Relaxed structures: Na3AsSe4

Biaxial strain was applied to Na3AsSe4 in the (001) plane. Positive strain is tensile. Indices refer to the conventional cell of the ordered crystal (P-421c). The atoms and the rest of the lattice relaxed, so that the only stress is the imposed one.

Na3AsSe4 (P-421c), +0.75% biaxial strain in the (001) plane, relaxed in PBEsol (VASP):
{"group": "P-42_1c", "cell": {"a": 7.331, "c": 7.265}, "sites": [["As", "2b", 0, 0, 0.5], ["Na", "2a", 0, 0, 0], ["Na", "4d", 0, 0.5, 0.4683], ["Se", "8e", 0.1769, 0.1936, 0.6857]]}

Na3AsSe4 (P-421c), +1.5% biaxial strain in the (001) plane, relaxed in PBEsol (VASP):
{"group": "P-42_1c", "cell": {"a": 7.386, "c": 7.223}, "sites": [["As", "2b", 0, 0, 0.5], ["Na", "2a", 0, 0, 0], ["Na", "4d", 0, 0.5, 0.471], ["Se", "8e", 0.1768, 0.1918, 0.6864]]}

Na3AsSe4 (P-421c), +2.25% biaxial strain in the (001) plane, other dimensions held, relaxed in PBEsol (VASP):
{"group": "P-42_1c", "cell": {"a": 7.44, "c": 7.312}, "sites": [["As", "2b", 0, 0, 0.5], ["Na", "2a", 0, 0, 0], ["Na", "4d", 0, 0.5, 0.465], ["Se", "8e", 0.1741, 0.1916, 0.6843]]}
